Relaxed structures from a DFT study of Ge on Sb's site in Sb2Se3 (Pnma)

They can include metastable forms and reference structures, such as a clean host or a free molecule. Learned potentials proposed many of the starting structures, and made any amorphous part.

A periodic cell (GeSb47Se72, atomic moments summing to 0.7 μB), relaxed in r2SCAN+rVV10:
120
Lattice="0 11.9659 11.609 0 11.9659 -11.609 -12.0115 0 11.609" pbc="T T T"
Se -0.657 10.989 -7.329
Se -0.655 14.939 -7.327
Sb -1.72 9.002 -5.393
Sb -1.741 12.968 -5.384
Sb -6.372 10.954 -3.828
Se -2.518 6.984 -3.57
Se -2.528 10.968 -3.567
Se -2.527 14.962 -3.568
Se -8.536 10.964 -2.255
Sb -0.352 6.985 -2.005
Sb -0.361 10.97 -2.004
Sb -0.359 14.955 -2.006
Sb -0.352 18.941 -2.006
Sb -0.345 2.971 -1.945
Se -5.367 8.976 -1.502
Se -5.364 12.963 -1.505
Se -5.371 16.953 -1.503
Se -1.535 4.987 -0.63
Se -1.532 8.975 -0.635
Se -1.538 12.964 -0.636
Se -1.531 16.954 -0.635
Se -1.535 20.944 -0.628
Sb -7.755 8.974 -0.447
Sb -7.747 12.956 -0.447
Sb -4.267 6.989 0.436
Sb -4.261 10.976 0.432
Sb -4.266 14.967 0.432
Sb -4.267 18.952 0.435
Se -10.475 11.018 0.613
Se -6.646 6.977 1.491
Se -6.645 10.969 1.486
Se -6.648 14.957 1.487
Ge -11.525 12.968 1.947
Se -3.475 4.988 2.243
Se -3.473 8.977 2.242
Se -3.477 12.967 2.241
Se -3.472 16.955 2.242
Se -3.475 20.94 2.242
Se -9.482 8.99 3.525
Se -9.493 12.966 3.505
Se -9.481 16.941 3.529
Sb -5.645 5 3.815
Sb -5.642 8.986 3.814
Sb -5.646 12.973 3.812
Sb -5.639 16.964 3.815
Sb -5.645 20.95 3.809
Se -0.645 6.973 4.297
Se -0.638 10.97 4.301
Se -0.639 14.963 4.3
Se -0.643 18.961 4.298
Se -4.472 2.997 5.171
Se -4.466 6.99 5.174
Se -4.466 10.976 5.175
Se -4.467 14.963 5.175
Se -4.467 18.955 5.173
Se -4.471 22.941 5.169
Sb -10.271 6.998 5.348
Sb -10.27 10.997 5.295
Sb -10.269 14.927 5.296
Sb -10.275 18.929 5.349
Sb -1.722 4.966 6.215
Sb -1.728 16.961 6.246
Sb -1.729 8.972 6.252
Sb -1.73 12.968 6.26
Se -7.546 0.988 6.426
Se -7.544 4.979 6.421
Se -7.544 8.966 6.417
Se -7.542 12.957 6.416
Se -7.544 16.944 6.418
Se -7.543 20.93 6.419
Se -11.358 4.996 7.294
Se -11.365 8.983 7.291
Se -11.373 12.963 7.275
Se -11.366 16.948 7.289
Sb -6.373 2.981 7.784
Sb -6.372 6.97 7.783
Sb -6.373 10.958 7.778
Sb -6.371 14.946 7.781
Sb -6.371 18.931 7.782
Se -2.521 6.981 8.04
Se -2.507 10.968 8.055
Se -2.509 14.964 8.055
Se -8.54 6.981 9.349
Se -8.54 2.988 9.353
Se -8.539 10.967 9.35
Se -8.539 14.954 9.351
Se -8.539 18.944 9.351
Sb -0.342 10.986 9.666
Se -5.365 8.975 10.104
Se -5.368 12.964 10.108
Se -5.367 16.953 10.106
Se -1.56 12.963 10.996
Sb -7.759 4.973 11.16
Sb -7.748 8.967 11.157
Sb -7.753 12.956 11.158
Sb -7.753 16.947 11.158
Sb -4.262 10.978 12.05
Sb -4.265 14.957 12.052
Se -10.476 2.954 12.227
Se -10.471 6.972 12.221
Se -10.474 10.967 12.228
Se -10.475 14.965 12.225
Se -10.47 18.961 12.219
Se -6.647 6.979 13.098
Se -6.647 10.967 13.098
Se -6.649 14.957 13.099
Sb -11.639 21.001 13.541
Sb -11.641 4.939 13.55
Sb -11.65 8.965 13.583
Sb -11.65 12.968 13.583
Sb -11.649 16.972 13.579
Se -3.47 12.964 13.855
Se -9.486 8.972 15.157
Se -9.487 12.968 15.157
Se -9.487 16.961 15.157
Sb -5.645 12.973 15.409
Sb -10.269 10.964 16.963
Sb -10.271 14.962 16.963
Se -11.356 8.973 18.901
Se -11.357 12.966 18.908

A periodic cell (GeSb47Se72, charge +2, atomic moments summing to 0.6 μB), relaxed in r2SCAN+rVV10:
120
Lattice="0 11.9659 11.609 0 11.9659 -11.609 -12.0115 0 11.609" pbc="T T T"
Se -0.491 14.589 -7.709
Se -0.698 10.878 -7.17
Sb -1.79 8.977 -5.356
Sb -1.825 12.874 -5.209
Sb -6.51 10.928 -3.77
Se -2.582 6.931 -3.48
Se -2.541 10.938 -3.502
Se -2.577 14.912 -3.454
Se -8.675 10.943 -2.171
Sb -0.374 2.987 -1.997
Sb -0.404 6.949 -1.941
Sb -0.319 10.922 -1.88
Sb -0.362 14.882 -1.909
Sb -0.28 18.856 -1.784
Se -5.463 12.932 -1.459
Se -5.391 16.927 -1.466
Se -5.479 8.947 -1.449
Se -1.51 20.877 -0.69
Se -1.55 4.963 -0.563
Se -1.606 8.964 -0.628
Se -1.584 12.907 -0.608
Se -1.583 16.865 -0.567
Sb -7.841 8.925 -0.381
Sb -7.829 12.96 -0.405
Sb -4.337 6.94 0.463
Sb -4.331 10.937 0.491
Sb -4.319 14.944 0.477
Sb -4.288 18.927 0.456
Se -11.857 11.531 1.03
Se -6.711 6.945 1.531
Se -6.691 14.932 1.538
Se -6.694 10.947 1.564
Se -3.527 4.963 2.272
Se -3.522 8.938 2.269
Se -3.503 12.932 2.273
Ge -11.13 13.38 2.278
Se -3.515 16.921 2.276
Se -3.489 20.917 2.28
Se -9.578 8.964 3.546
Se -9.514 16.955 3.541
Se -9.272 12.818 3.59
Sb -5.689 8.95 3.829
Sb -5.661 12.954 3.843
Sb -5.689 4.951 3.864
Sb -5.674 16.945 3.855
Sb -5.658 20.926 3.866
Se -0.696 6.936 4.316
Se -0.708 14.9 4.332
Se -0.685 18.904 4.283
Se -0.714 10.914 4.371
Se -4.505 2.96 5.212
Se -4.518 6.95 5.21
Se -4.516 10.933 5.203
Se -4.498 14.952 5.222
Se -4.507 18.927 5.232
Se -4.513 22.917 5.248
Sb -10.251 14.908 5.347
Sb -10.296 18.857 5.312
Sb -10.297 6.86 5.381
Sb -10.324 10.835 5.507
Sb -1.81 8.877 6.213
Sb -1.791 12.921 6.153
Se -7.604 4.948 6.448
Sb -1.865 4.954 6.378
Se -7.601 8.933 6.433
Sb -1.863 16.906 6.383
Se -7.628 20.898 6.448
Se -7.629 0.964 6.453
Se -7.574 12.936 6.468
Se -7.608 16.901 6.458
Se -11.393 16.787 7.151
Se -11.413 4.985 7.263
Se -11.4 8.896 7.314
Se -11.389 12.949 7.291
Sb -6.442 2.935 7.817
Sb -6.418 6.938 7.798
Sb -6.417 10.922 7.806
Sb -6.405 14.925 7.83
Sb -6.462 18.909 7.836
Se -2.619 10.905 7.999
Se -2.507 6.85 8.096
Se -2.57 14.927 8.105
Sb -0.385 10.857 9.319
Se -8.595 2.977 9.403
Se -8.571 6.952 9.388
Se -8.575 10.93 9.381
Se -8.575 14.919 9.395
Se -8.621 18.913 9.421
Se -5.38 8.945 10.129
Se -5.392 12.926 10.125
Se -5.435 16.93 10.148
Se -1.58 12.955 10.859
Sb -7.764 4.981 11.204
Sb -7.759 8.944 11.182
Sb -7.768 12.922 11.186
Sb -7.809 16.906 11.218
Sb -4.27 10.947 12.078
Sb -4.3 14.932 12.089
Se -10.504 7.007 12.243
Se -10.526 10.932 12.241
Se -10.514 3.056 12.264
Se -10.516 14.864 12.253
Se -10.622 18.897 12.331
Se -6.661 6.963 13.133
Se -6.646 10.934 13.122
Se -6.684 14.915 13.134
Sb -11.741 5.049 13.578
Sb -11.716 8.949 13.609
Sb -11.727 12.911 13.62
Sb -11.747 16.848 13.571
Se -3.491 12.94 13.878
Sb -11.909 20.823 13.97
Se -9.548 8.96 15.172
Se -9.546 12.883 15.176
Se -9.55 16.873 15.155
Sb -5.658 12.939 15.44
Sb -10.31 14.896 16.935
Sb -10.309 10.906 17.004
Se -11.462 12.931 18.928
Se -11.463 8.924 18.956

A periodic cell (GeSb47Se72, charge -1), relaxed in r2SCAN+rVV10:
120
Lattice="0 11.9659 11.609 0 11.9659 -11.609 -12.0115 0 11.609" pbc="T T T"
Se -0.656 10.973 -7.297
Se -0.656 14.953 -7.297
Sb -1.717 9.001 -5.397
Sb -1.724 12.965 -5.389
Sb -6.361 10.962 -3.816
Se -2.537 6.976 -3.559
Se -2.528 10.969 -3.566
Se -2.528 14.957 -3.564
Se -8.533 10.966 -2.254
Sb -0.364 6.975 -2.013
Sb -0.366 10.965 -2.004
Sb -0.364 14.957 -2.004
Sb -0.364 18.947 -2.014
Sb -0.343 2.971 -1.934
Se -5.376 8.974 -1.493
Se -5.373 12.962 -1.493
Se -5.379 16.948 -1.493
Se -1.538 4.977 -0.623
Se -1.535 8.965 -0.635
Se -1.536 12.962 -0.632
Se -1.534 16.958 -0.635
Se -1.536 20.948 -0.622
Sb -7.767 8.982 -0.439
Sb -7.759 12.954 -0.434
Sb -4.266 6.985 0.436
Sb -4.263 10.971 0.433
Sb -4.267 14.961 0.432
Sb -4.266 18.947 0.434
Se -10.483 11.013 0.615
Se -6.646 6.981 1.492
Se -6.648 10.969 1.489
Se -6.651 14.954 1.49
Ge -11.593 12.964 1.972
Se -3.479 4.989 2.248
Se -3.482 8.977 2.246
Se -3.489 12.964 2.246
Se -3.482 16.951 2.245
Se -3.479 20.938 2.246
Se -9.477 8.995 3.535
Se -9.498 12.963 3.503
Se -9.479 16.932 3.536
Sb -5.65 4.991 3.812
Sb -5.651 8.977 3.818
Sb -5.661 12.966 3.818
Sb -5.65 16.956 3.817
Sb -5.65 20.942 3.81
Se -0.64 6.972 4.304
Se -0.638 10.967 4.302
Se -0.638 14.959 4.301
Se -0.64 18.952 4.303
Se -4.468 2.993 5.169
Se -4.467 6.981 5.172
Se -4.47 10.97 5.173
Se -4.471 14.956 5.173
Se -4.467 18.946 5.171
Se -4.469 22.934 5.168
Sb -10.257 11.006 5.3
Sb -10.259 14.915 5.3
Sb -10.276 6.997 5.358
Sb -10.277 18.926 5.36
Sb -1.719 4.961 6.214
Sb -1.739 8.968 6.254
Sb -1.742 12.967 6.276
Sb -1.742 16.962 6.255
Se -7.54 0.994 6.434
Se -7.541 4.982 6.433
Se -7.54 8.972 6.433
Se -7.535 12.961 6.436
Se -7.54 16.948 6.433
Se -7.54 20.939 6.431
Se -11.36 4.987 7.285
Se -11.369 8.975 7.306
Se -11.37 12.964 7.306
Se -11.371 16.952 7.309
Sb -6.361 2.985 7.795
Sb -6.362 6.974 7.794
Sb -6.355 10.963 7.791
Sb -6.354 14.952 7.793
Sb -6.362 18.94 7.793
Se -2.537 6.986 8.05
Se -2.517 10.963 8.059
Se -2.516 14.965 8.061
Se -8.531 2.986 9.357
Se -8.535 6.976 9.355
Se -8.531 10.962 9.355
Se -8.531 14.955 9.355
Se -8.534 18.943 9.355
Sb -0.348 10.989 9.674
Se -5.37 8.97 10.113
Se -5.371 12.962 10.118
Se -5.37 16.954 10.113
Se -1.562 12.965 10.985
Sb -7.771 4.965 11.171
Sb -7.753 8.963 11.167
Sb -7.757 12.957 11.164
Sb -7.754 16.949 11.166
Sb -4.256 10.974 12.052
Sb -4.26 14.959 12.051
Se -10.484 2.95 12.225
Se -10.473 6.97 12.228
Se -10.476 10.963 12.235
Se -10.476 14.963 12.235
Se -10.471 18.958 12.226
Se -6.645 6.976 13.102
Se -6.643 10.968 13.1
Se -6.646 14.955 13.1
Sb -11.638 4.927 13.545
Sb -11.636 21.002 13.544
Sb -11.647 8.959 13.594
Sb -11.648 12.963 13.6
Sb -11.646 16.971 13.593
Se -3.473 12.965 13.856
Se -9.478 8.96 15.16
Se -9.472 12.961 15.156
Se -9.477 16.963 15.159
Sb -5.645 12.967 15.413
Sb -10.273 10.963 16.965
Sb -10.273 14.958 16.964
Se -11.36 8.974 18.899
Se -11.356 12.964 18.9

A periodic cell (GeSb47Se72, charge +1), relaxed in r2SCAN+rVV10:
120
Lattice="0 11.9659 11.609 0 11.9659 -11.609 -12.0115 0 11.609" pbc="T T T"
Se -0.366 11.358 -7.886
Se -0.597 14.855 -7.231
Sb -1.82 8.818 -5.259
Sb -1.761 12.899 -5.237
Sb -6.377 10.899 -3.834
Se -2.511 6.914 -3.553
Se -2.505 14.845 -3.561
Se -2.548 10.86 -3.488
Se -8.532 10.888 -2.257
Sb -0.446 2.818 -2.01
Sb -0.327 10.857 -1.966
Sb -0.375 18.858 -1.983
Sb -0.287 6.853 -1.899
Sb -0.295 14.846 -1.943
Se -5.342 8.899 -1.503
Se -5.376 12.89 -1.508
Se -5.415 16.887 -1.495
Se -1.561 4.884 -0.676
Se -1.563 16.833 -0.677
Se -1.522 8.856 -0.621
Se -1.523 12.857 -0.643
Se -1.533 20.843 -0.616
Sb -7.72 8.901 -0.45
Sb -7.756 12.891 -0.456
Sb -4.258 6.911 0.446
Sb -4.256 10.897 0.429
Sb -4.275 14.905 0.435
Sb -4.279 18.9 0.439
Se -10.444 10.828 0.56
Se -6.637 6.905 1.503
Se -6.62 10.901 1.504
Se -6.644 14.885 1.503
Se -3.469 8.897 2.245
Ge -10.863 12.544 2.158
Se -3.439 12.9 2.224
Se -3.475 16.887 2.237
Se -3.489 20.876 2.244
Se -3.47 4.91 2.259
Se -9.456 8.843 3.499
Se -9.08 12.89 3.648
Se -9.484 16.813 3.564
Sb -5.64 4.915 3.823
Sb -5.648 8.905 3.798
Sb -5.589 12.896 3.796
Sb -5.64 16.886 3.803
Sb -5.658 20.887 3.823
Se -0.616 6.837 4.252
Se -0.653 10.865 4.263
Se -0.659 14.855 4.313
Se -0.652 18.88 4.261
Se -4.48 2.917 5.204
Se -4.487 6.907 5.187
Sb -10.174 10.865 5.23
Se -4.461 10.883 5.169
Se -4.455 14.906 5.175
Se -4.48 18.889 5.171
Se -4.466 22.878 5.163
Sb -10.236 18.9 5.321
Sb -10.298 6.874 5.356
Sb -10.271 14.946 5.537
Sb -1.72 4.862 6.155
Sb -1.779 8.853 6.245
Sb -1.747 12.845 6.154
Sb -1.736 16.828 6.177
Se -7.585 4.912 6.429
Se -7.57 8.928 6.422
Se -7.535 16.877 6.419
Se -7.555 20.868 6.414
Se -7.503 12.889 6.469
Se -11.38 8.957 7.172
Se -11.379 4.896 7.254
Se -11.344 12.829 7.299
Se -11.356 16.874 7.281
Sb -6.435 2.913 7.805
Sb -6.416 6.904 7.794
Sb -6.359 10.881 7.807
Sb -6.344 14.897 7.814
Sb -6.37 18.875 7.778
Se -2.516 6.866 8.031
Se -2.568 10.815 7.99
Se -2.543 14.867 7.982
Se -8.601 2.914 9.394
Se -8.57 6.909 9.378
Se -8.534 10.894 9.364
Se -8.526 14.896 9.355
Se -8.534 18.89 9.351
Sb -0.437 10.884 9.562
Se -5.391 8.896 10.125
Se -5.376 12.903 10.116
Se -5.362 16.888 10.1
Se -1.661 12.806 10.895
Sb -7.779 4.929 11.195
Sb -7.772 8.911 11.183
Sb -7.756 12.893 11.174
Sb -7.743 16.892 11.156
Sb -4.271 14.892 12.042
Sb -4.273 10.916 12.057
Se -10.486 10.859 12.222
Se -10.493 14.861 12.206
Se -10.478 18.814 12.21
Se -10.55 6.787 12.254
Se -10.83 2.549 12.421
Se -6.658 6.908 13.109
Se -6.661 10.908 13.104
Se -6.651 14.895 13.09
Sb -11.675 8.841 13.554
Sb -11.661 12.852 13.582
Sb -11.672 16.862 13.579
Sb -11.664 20.824 13.572
Sb -11.741 4.794 13.817
Se -3.478 12.909 13.849
Se -9.484 8.879 15.116
Se -9.49 12.877 15.138
Se -9.508 16.839 15.148
Sb -5.643 12.904 15.412
Sb -10.286 10.872 16.942
Sb -10.264 14.862 16.962
Se -7.577 12.885 18.037
Se -11.375 8.856 18.846
Se -11.401 12.843 18.875

A periodic cell (GeSb47Se72, charge +3), relaxed in r2SCAN+rVV10:
120
Lattice="0 11.9659 11.609 0 11.9659 -11.609 -12.0115 0 11.609" pbc="T T T"
Se -0.525 11.036 -7.702
Se -0.675 14.911 -7.286
Sb -1.823 8.886 -5.298
Sb -1.79 12.924 -5.337
Sb -6.415 10.898 -3.808
Se -2.488 14.836 -3.579
Se -2.48 7.036 -3.55
Se -2.534 10.913 -3.537
Sb -0.289 3.118 -2.385
Se -8.575 10.864 -2.23
Sb -0.358 10.928 -1.959
Sb -0.353 18.765 -2.003
Sb -0.282 14.837 -1.919
Sb -0.273 7.027 -1.815
Se -5.346 8.885 -1.507
Se -5.448 12.887 -1.486
Se -5.448 16.875 -1.481
Se -1.465 5.006 -0.734
Se -1.573 16.771 -0.667
Se -1.575 9.004 -0.58
Se -1.575 12.895 -0.647
Se -1.471 20.758 -0.618
Sb -7.709 8.858 -0.441
Sb -7.801 12.85 -0.415
Sb -4.248 6.897 0.437
Sb -4.315 18.885 0.425
Sb -4.304 10.885 0.45
Sb -4.312 14.89 0.472
Se -10.469 10.603 0.633
Se -0.123 1.927 0.9
Se -6.625 6.887 1.493
Se -6.677 10.884 1.511
Se -6.68 14.866 1.535
Se -3.48 12.886 2.248
Se -3.487 16.877 2.237
Se -3.442 4.906 2.256
Se -3.485 8.911 2.252
Ge -11.201 12.188 2.261
Se -3.491 20.851 2.25
Se -9.355 13.006 3.416
Se -9.494 8.765 3.482
Se -9.502 16.895 3.507
Sb -5.615 4.918 3.837
Sb -5.64 8.89 3.836
Sb -5.634 12.881 3.823
Sb -5.656 16.878 3.799
Sb -5.666 20.877 3.831
Se -0.624 6.913 4.189
Se -0.672 18.793 4.334
Se -0.687 10.906 4.353
Se -0.7 14.874 4.409
Se -4.498 2.907 5.224
Sb -10.223 6.903 5.225
Se -4.469 6.908 5.211
Se -4.466 10.88 5.208
Se -4.482 14.888 5.183
Se -4.478 18.869 5.176
Se -4.505 22.866 5.193
Sb -10.258 10.836 5.344
Sb -10.218 18.927 5.345
Sb -10.315 14.919 5.409
Sb -1.759 4.802 6.188
Sb -1.765 12.908 6.193
Sb -1.8 16.939 6.196
Se -7.594 4.913 6.418
Se -7.59 8.908 6.42
Se -7.577 12.875 6.41
Se -7.569 16.882 6.394
Se -7.57 20.846 6.424
Sb -1.86 8.932 6.476
Se -11.338 9.007 7.102
Se -11.342 12.834 7.171
Se -11.357 16.868 7.216
Se -11.451 4.92 7.392
Sb -6.481 2.911 7.814
Sb -6.435 6.896 7.808
Sb -6.394 10.89 7.779
Sb -6.403 14.869 7.764
Sb -6.37 18.857 7.764
Se -2.584 14.892 8.037
Se -2.553 6.854 8.106
Se -2.515 10.9 8.205
Se -8.551 14.883 9.35
Se -8.647 2.913 9.418
Se -8.599 6.909 9.389
Se -8.553 10.908 9.362
Se -8.523 18.85 9.354
Sb -0.23 10.776 9.618
Se -5.396 8.897 10.116
Se -5.345 12.9 10.08
Se -5.327 16.866 10.101
Se -1.521 12.753 10.972
Sb -7.716 12.899 11.146
Sb -7.708 16.868 11.148
Sb -7.809 4.935 11.192
Sb -7.768 8.921 11.174
Sb -4.283 10.89 12.104
Sb -4.245 14.884 12.053
Se -10.478 10.983 12.233
Se -10.49 14.821 12.202
Se -10.46 18.678 12.183
Se -10.593 7.019 12.307
Se -6.68 6.91 13.111
Se -6.673 10.897 13.125
Se -6.612 14.884 13.1
Sb -11.737 20.596 13.495
Sb -11.719 9.057 13.59
Sb -11.723 12.887 13.597
Sb -11.696 16.775 13.554
Sb -11.812 5.19 13.92
Se -3.492 12.875 13.883
Se -9.511 8.966 15.147
Se -9.517 16.783 15.129
Se -9.537 12.911 15.173
Sb -5.667 12.893 15.414
Sb -10.292 10.904 16.952
Sb -10.264 14.849 16.979
Se -7.612 12.879 18.052
Se -11.389 8.823 18.886
Se -11.426 12.874 18.958

A periodic cell (GeSb23Se36, charge +1), relaxed in r2SCAN+rVV10:
60
Lattice="0 0 -11.609 0 -11.9659 0 -12.0115 0 0" pbc="T T T"
Sb -4.279 -4.975 -11.2
Sb -4.249 -1.003 -11.161
Sb -4.251 -8.973 -11.126
Se -11.106 -9.482 -11.03
Se -10.565 -5.099 -10.959
Se -10.45 -1.072 -10.902
Se -6.614 -8.982 -10.058
Se -6.64 -4.985 -10.099
Se -6.625 -0.99 -10.117
Sb -11.745 -3.029 -9.779
Sb -11.946 -7.008 -9.602
Se -3.46 -6.978 -9.363
Se -3.448 -2.973 -9.378
Ge -11.687 -11.357 -9.281
Se -3.405 -10.973 -9.348
Se -9.606 -7.086 -8.241
Se -9.518 -10.98 -8.074
Se -9.535 -3.004 -8.13
Sb -5.582 -10.941 -7.79
Sb -5.629 -6.949 -7.754
Sb -5.597 -2.958 -7.759
Se -0.696 -8.976 -7.282
Se -0.702 -4.973 -7.334
Se -0.649 -1.056 -7.196
Sb -10.247 -4.997 -6.461
Se -4.466 -8.938 -6.396
Se -4.443 -4.948 -6.402
Se -4.43 -0.971 -6.378
Sb -10.273 -8.999 -6.328
Sb -10.237 -1.035 -6.26
Sb -1.727 -10.979 -5.364
Sb -1.755 -6.925 -5.441
Se -7.552 -11.009 -5.188
Se -7.587 -6.999 -5.22
Se -7.552 -3.026 -5.192
Sb -1.742 -2.934 -5.181
Se -11.375 -6.882 -4.399
Se -11.334 -10.945 -4.319
Se -11.304 -2.986 -4.254
Sb -6.441 -9 -3.819
Sb -6.413 -5.019 -3.825
Sb -6.37 -1.02 -3.833
Se -2.511 -8.969 -3.573
Se -2.478 -4.952 -3.498
Se -2.395 -0.889 -3.385
Sb -0.229 -8.669 -2.365
Se -8.604 -8.965 -2.236
Se -8.57 -5.003 -2.222
Se -8.545 -1.002 -2.234
Sb -0.06 -0.989 -2.016
Sb -0.286 -4.922 -1.933
Se -5.406 -10.958 -1.531
Se -5.393 -6.984 -1.473
Se -5.373 -2.991 -1.49
Se -1.527 -6.905 -0.712
Se -1.441 -2.877 -0.645
Sb -7.762 -10.976 -0.453
Se -0.974 -10.537 -0.475
Sb -7.764 -6.96 -0.424
Sb -7.752 -2.989 -0.405

A periodic cell (GeSb23Se36, charge +3), relaxed in r2SCAN+rVV10:
60
Lattice="0 0 -11.609 0 -11.9659 0 -12.0115 0 0" pbc="T T T"
Sb -4.25 -4.957 -11.211
Sb -4.281 -8.954 -11.139
Sb -4.239 -0.964 -11.108
Se -10.47 -8.972 -10.97
Se -10.515 -5.012 -10.955
Se -0.418 -0.161 -10.478
Se -6.655 -8.948 -10.089
Se -6.602 -4.967 -10.105
Se -6.603 -0.985 -10.073
Sb -11.751 -6.977 -9.734
Se -3.429 -6.965 -9.39
Se -3.394 -2.969 -9.373
Se -3.485 -10.915 -9.325
Ge -11.301 -10.437 -9.284
Sb -11.803 -3.241 -9.287
Se -9.372 -11.141 -8.158
Se -9.461 -7.019 -8.16
Se -9.47 -2.994 -8.145
Sb -5.64 -10.912 -7.776
Sb -5.563 -6.944 -7.77
Sb -5.56 -2.963 -7.77
Se -0.512 -9.191 -7.618
Se -0.556 -4.987 -7.394
Se -0.639 -1.07 -7.29
Se -4.452 -8.939 -6.375
Sb -10.086 -5.142 -6.382
Se -4.415 -4.947 -6.393
Se -4.47 -0.939 -6.381
Sb -10.162 -9.002 -6.293
Sb -10.245 -1.07 -6.225
Sb -1.759 -11.041 -5.378
Sb -1.749 -3.022 -5.443
Se -7.594 -10.978 -5.185
Se -7.558 -7.001 -5.207
Se -7.562 -3.029 -5.239
Sb -1.851 -7.072 -5.111
Se -11.303 -7.074 -4.533
Se -11.331 -10.974 -4.417
Se -11.362 -3.027 -4.319
Sb -6.404 -9.009 -3.814
Sb -6.411 -4.997 -3.819
Sb -6.463 -1.022 -3.828
Se -2.483 -1.01 -3.615
Se -2.401 -5.08 -3.52
Se -2.441 -9.098 -3.408
Sb -0.16 -1.167 -2.371
Se -8.556 -8.96 -2.221
Se -8.561 -4.966 -2.229
Se -8.612 -1.007 -2.203
Sb -0.143 -8.945 -1.931
Sb -0.145 -5.012 -1.858
Se -5.396 -10.97 -1.529
Se -5.344 -6.954 -1.514
Se -5.38 -2.962 -1.499
Se -1.397 -2.979 -0.8
Se -1.472 -10.999 -0.724
Se -1.475 -6.999 -0.651
Sb -7.743 -10.952 -0.441
Sb -7.698 -6.954 -0.421
Sb -7.735 -3.009 -0.414

A periodic cell (GeSb23Se36, charge +3), relaxed in r2SCAN+rVV10:
60
Lattice="0 0 -11.609 0 -11.9659 0 -12.0115 0 0" pbc="T T T"
Sb -4.234 -4.785 -11.261
Sb -4.228 -8.797 -11.19
Sb -4.225 -0.821 -11.188
Se -10.369 -1.354 -10.961
Se -10.579 -5.282 -10.936
Se -11.756 -10.006 -10.76
Se -6.577 -8.799 -10.102
Se -6.589 -4.83 -10.143
Se -6.591 -0.818 -10.133
Sb -11.779 -3.248 -9.754
Se -3.377 -10.806 -9.418
Se -3.388 -6.813 -9.414
Se -3.425 -2.824 -9.424
Ge -11.077 -11.756 -9.321
Sb -11.973 -7.007 -9.314
Se -9.576 -7.232 -8.164
Se -9.242 -10.988 -8.117
Se -9.47 -3.245 -8.149
Sb -5.529 -10.792 -7.851
Sb -5.549 -6.79 -7.812
Sb -5.577 -2.809 -7.812
Se -0.468 -0.883 -7.74
Se -0.638 -5.193 -7.404
Se -0.7 -9.121 -7.197
Se -4.437 -8.781 -6.407
Sb -10.151 -5.172 -6.425
Se -4.43 -4.776 -6.415
Se -4.416 -0.824 -6.425
Sb -10.162 -1.303 -6.317
Sb -10.272 -9.134 -6.199
Sb -1.784 -7.191 -5.475
Sb -1.739 -11.107 -5.319
Se -7.565 -6.839 -5.273
Se -7.551 -10.837 -5.238
Se -7.572 -2.82 -5.241
Sb -1.877 -3.082 -5.112
Se -11.328 -3.085 -4.513
Se -11.32 -11.174 -4.34
Se -11.39 -7.118 -4.332
Sb -6.378 -0.848 -3.892
Sb -6.47 -8.844 -3.832
Sb -6.431 -4.872 -3.839
Se -2.486 -9.163 -3.596
Se -2.447 -5.016 -3.504
Se -2.426 -1.044 -3.35
Sb -0.153 -8.925 -2.382
Se -8.624 -8.812 -2.228
Se -8.579 -4.826 -2.24
Se -8.517 -0.839 -2.248
Sb -0.07 -1.15 -2.04
Sb -0.211 -5.08 -1.85
Se -5.364 -6.804 -1.579
Se -5.281 -2.843 -1.57
Se -5.408 -10.772 -1.534
Se -1.465 -7.126 -0.82
Se -1.284 -11.042 -0.621
Se -1.421 -3.055 -0.613
Sb -7.762 -10.817 -0.455
Sb -7.636 -2.841 -0.476
Sb -7.708 -6.791 -0.449

A periodic cell (GeSb23Se36, charge +3), relaxed in r2SCAN+rVV10:
60
Lattice="0 0 -11.609 0 -11.9659 0 -12.0115 0 0" pbc="T T T"
Sb -4.195 -1.081 -11.258
Sb -4.154 -8.89 -11.217
Se -10.599 -4.991 -10.969
Sb -4.194 -4.983 -10.997
Se -10.773 -9.254 -10.68
Se -10.812 -0.71 -10.707
Ge -0.464 -10.943 -10.565
Se -6.464 -9.024 -10.013
Se -6.636 -4.991 -10.032
Se -6.493 -0.935 -10.032
Sb -11.908 -7.017 -9.703
Sb -11.927 -2.95 -9.734
Se -2.665 -10.968 -9.456
Se -3.47 -6.987 -9.253
Se -3.477 -2.96 -9.272
Se -9.579 -7.014 -8.196
Se -9.585 -2.923 -8.215
Sb -5.235 -10.947 -7.973
Sb -5.702 -6.995 -7.726
Sb -5.709 -2.939 -7.732
Se -0.671 -4.954 -7.4
Se -0.696 -8.996 -7.307
Se -0.709 -0.881 -7.335
Se -7.79 -10.913 -7.23
Sb -10.214 -4.961 -6.574
Se -4.547 -4.956 -6.367
Se -4.575 -8.973 -6.297
Sb -10.416 -1.171 -6.265
Se -4.619 -0.967 -6.276
Sb -10.408 -8.732 -6.197
Sb -1.787 -10.899 -5.477
Sb -1.792 -6.897 -5.516
Sb -1.804 -2.934 -5.51
Se -7.622 -7.007 -5.125
Se -7.634 -3.053 -5.098
Se -7.799 -11.005 -4.91
Se -11.346 -6.911 -4.456
Se -11.347 -2.955 -4.48
Se -11.455 -10.917 -4.279
Sb -6.392 -5.033 -3.866
Sb -6.393 -8.902 -3.672
Sb -6.393 -1.147 -3.709
Se -2.516 -8.835 -3.649
Se -2.377 -4.926 -3.65
Se -2.503 -1.049 -3.641
Sb -0.285 -8.869 -2.284
Sb -0.253 -1.006 -2.297
Se -8.578 -8.971 -2.128
Se -8.493 -4.991 -2.097
Se -8.575 -0.999 -2.119
Sb -0.342 -4.938 -1.866
Se -5.343 -10.954 -1.471
Se -5.352 -6.989 -1.396
Se -5.347 -2.988 -1.402
Se -1.606 -10.926 -1.093
Se -1.558 -6.929 -0.671
Se -1.518 -2.917 -0.655
Sb -7.706 -10.985 -0.359
Sb -7.743 -6.97 -0.326
Sb -7.738 -3.03 -0.319
